Relaxed structures: Ca5NbO6

A uniaxial stress strained Ca5NbO6 along [100]. Positive strain is tensile. Indices refer to the conventional cell of the ordered crystal (C2/m). On the cubic axes of the simpler crystal in which Ca and Nb aren't told apart, [100] is of the type <211>. The atoms and the rest of the lattice relaxed, so that the only stress is the imposed one.

Ca5NbO6 (C2/m), relaxed in PBEsol:
{"group": "C2/m", "cell": {"a": 5.724, "b": 9.901, "c": 5.72, "beta": 109.54}, "sites": [["Ca", "2a", 0, 0, 0], ["Ca", "4g", 0, 0.3334, 0], ["Ca", "4h", 0, 0.1667, 0.5], ["Nb", "2d", 0, 0.5, 0.5], ["O", "4i", 0.2367, 0.5, 0.2589], ["O", "8j", 0.2388, 0.3414, 0.7398]]}

Ca5NbO6 (C2/m), -1.2% uniaxial strain along [100], relaxed in PBEsol:
{"group": "C2/m", "cell": {"a": 5.655, "b": 9.927, "c": 5.737, "beta": 109.43}, "sites": [["Ca", "2a", 0, 0, 0], ["Ca", "4g", 0, 0.3331, 0], ["Ca", "4h", 0, 0.1664, 0.5], ["Nb", "2d", 0, 0.5, 0.5], ["O", "4i", 0.2364, 0.5, 0.2582], ["O", "8j", 0.2386, 0.3412, 0.7399]]}

Ca5NbO6 (C2/m), -1.2% uniaxial strain along [100], relaxed in r2SCAN:
{"group": "C2/m", "cell": {"a": 5.696, "b": 10.005, "c": 5.781, "beta": 109.41}, "sites": [["Ca", "2a", 0, 0, 0], ["Ca", "4g", 0, 0.3334, 0], ["Ca", "4h", 0, 0.1664, 0.5], ["Nb", "2d", 0, 0.5, 0.5], ["O", "4i", 0.2378, 0.5, 0.257], ["O", "8j", 0.2404, 0.34, 0.7421]]}

Ca5NbO6 (C2/m), -1.2% uniaxial strain along [100], relaxed in HSE06 (doubtful: this method may have relaxed the cell to another structure than the given one):
{"group": "C2/m", "cell": {"a": 5.699, "b": 10.045, "c": 5.767, "beta": 108.59}, "sites": [["Ca", "2a", 0, 0, 0], ["Ca", "4g", 0, 0.3318, 0], ["Ca", "4h", 0, 0.174, 0.5], ["Nb", "2d", 0, 0.5, 0.5], ["O", "4i", 0.2273, 0.5, 0.2716], ["O", "8j", 0.2491, 0.1631, 0.2482]]}

Ca5NbO6 (C2/m), +1.2% uniaxial strain along [100], relaxed in PBEsol:
{"group": "C2/m", "cell": {"a": 5.792, "b": 9.879, "c": 5.704, "beta": 109.7}, "sites": [["Ca", "2a", 0, 0, 0], ["Ca", "4g", 0, 0.3337, 0], ["Ca", "4h", 0, 0.1671, 0.5], ["Nb", "2d", 0, 0.5, 0.5], ["O", "4i", 0.2369, 0.5, 0.2597], ["O", "8j", 0.239, 0.3415, 0.7398]]}

Ca5NbO6 (C2/m), +1.2% uniaxial strain along [100], relaxed in r2SCAN:
{"group": "C2/m", "cell": {"a": 5.835, "b": 9.953, "c": 5.749, "beta": 109.69}, "sites": [["Ca", "2a", 0, 0, 0], ["Ca", "4g", 0, 0.3341, 0], ["Ca", "4h", 0, 0.1672, 0.5], ["Nb", "2d", 0, 0.5, 0.5], ["O", "4i", 0.2391, 0.5, 0.2583], ["O", "8j", 0.2409, 0.3404, 0.7419]]}

Ca5NbO6 (C2/m), +1.2% uniaxial strain along [100], relaxed in HSE06 (doubtful: this method may have relaxed the cell to another structure than the given one):
{"group": "C2/m", "cell": {"a": 5.838, "b": 9.971, "c": 5.752, "beta": 108.82}, "sites": [["Ca", "2a", 0, 0, 0], ["Ca", "4g", 0, 0.332, 0], ["Ca", "4h", 0, 0.1751, 0.5], ["Nb", "2d", 0, 0.5, 0.5], ["O", "4i", 0.2262, 0.5, 0.2737], ["O", "8j", 0.2486, 0.1626, 0.2476]]}

Ca5NbO6 (C2/m), +2.4% uniaxial strain along [100], relaxed in PBEsol:
{"group": "C2/m", "cell": {"a": 5.861, "b": 9.859, "c": 5.69, "beta": 109.9}, "sites": [["Ca", "2a", 0, 0, 0], ["Ca", "4g", 0, 0.334, 0], ["Ca", "4h", 0, 0.1673, 0.5], ["Nb", "2d", 0, 0.5, 0.5], ["O", "4i", 0.2372, 0.5, 0.2604], ["O", "8j", 0.2391, 0.3416, 0.7397]]}

Ca5NbO6 (C2/m), +2.4% uniaxial strain along [100], relaxed in r2SCAN:
{"group": "C2/m", "cell": {"a": 5.904, "b": 9.933, "c": 5.735, "beta": 109.91}, "sites": [["Ca", "2a", 0, 0, 0], ["Ca", "4g", 0, 0.3345, 0], ["Ca", "4h", 0, 0.1673, 0.5], ["Nb", "2d", 0, 0.5, 0.5], ["O", "4i", 0.24, 0.5, 0.2587], ["O", "8j", 0.2409, 0.3406, 0.7416]]}

Ca5NbO6 (C2/m), +2.4% uniaxial strain along [100], relaxed in HSE06 (doubtful: this method may have relaxed the cell to another structure than the given one):
{"group": "C2/m", "cell": {"a": 5.907, "b": 9.935, "c": 5.747, "beta": 109.0}, "sites": [["Ca", "2a", 0, 0, 0], ["Ca", "4g", 0, 0.332, 0], ["Ca", "4h", 0, 0.1758, 0.5], ["Nb", "2d", 0, 0.5, 0.5], ["O", "4i", 0.2254, 0.5, 0.2746], ["O", "8j", 0.2482, 0.1623, 0.2471]]}

Ca5NbO6 (C2/m), +2.4% uniaxial strain along [100], other dimensions held, relaxed in PBEsol:
{"group": "C2/m", "cell": {"a": 5.861, "b": 9.902, "c": 5.735, "beta": 109.97}, "sites": [["Ca", "2a", 0, 0, 0], ["Ca", "4g", 0, 0.3341, 0], ["Ca", "4h", 0, 0.1672, 0.5], ["Nb", "2d", 0, 0.5, 0.5], ["O", "4i", 0.2367, 0.5, 0.2604], ["O", "8j", 0.2388, 0.3417, 0.7397]]}

Ca5NbO6 (C2/m), +2.4% uniaxial strain along [100], other dimensions held, relaxed in r2SCAN:
{"group": "C2/m", "cell": {"a": 5.904, "b": 9.977, "c": 5.78, "beta": 109.96}, "sites": [["Ca", "2a", 0, 0, 0], ["Ca", "4g", 0, 0.3347, 0], ["Ca", "4h", 0, 0.1671, 0.5], ["Nb", "2d", 0, 0.5, 0.5], ["O", "4i", 0.2397, 0.5, 0.2583], ["O", "8j", 0.2405, 0.3407, 0.7415]]}

Ca5NbO6 (C2/m), +2.4% uniaxial strain along [100], other dimensions held, relaxed in HSE06 (doubtful: the cells may be in different spin or electronic states, so their differences needn't come from the stated change):
{"group": "C2/m", "cell": {"a": 5.907, "b": 10.003, "c": 5.773, "beta": 109.1}, "sites": [["Ca", "2a", 0, 0, 0], ["Ca", "4g", 0, 0.3374, 0], ["Ca", "4h", 0, 0.1648, 0.5], ["Nb", "2d", 0, 0.5, 0.5], ["O", "4i", 0.2489, 0.5, 0.2482], ["O", "8j", 0.2385, 0.3439, 0.7398]]}
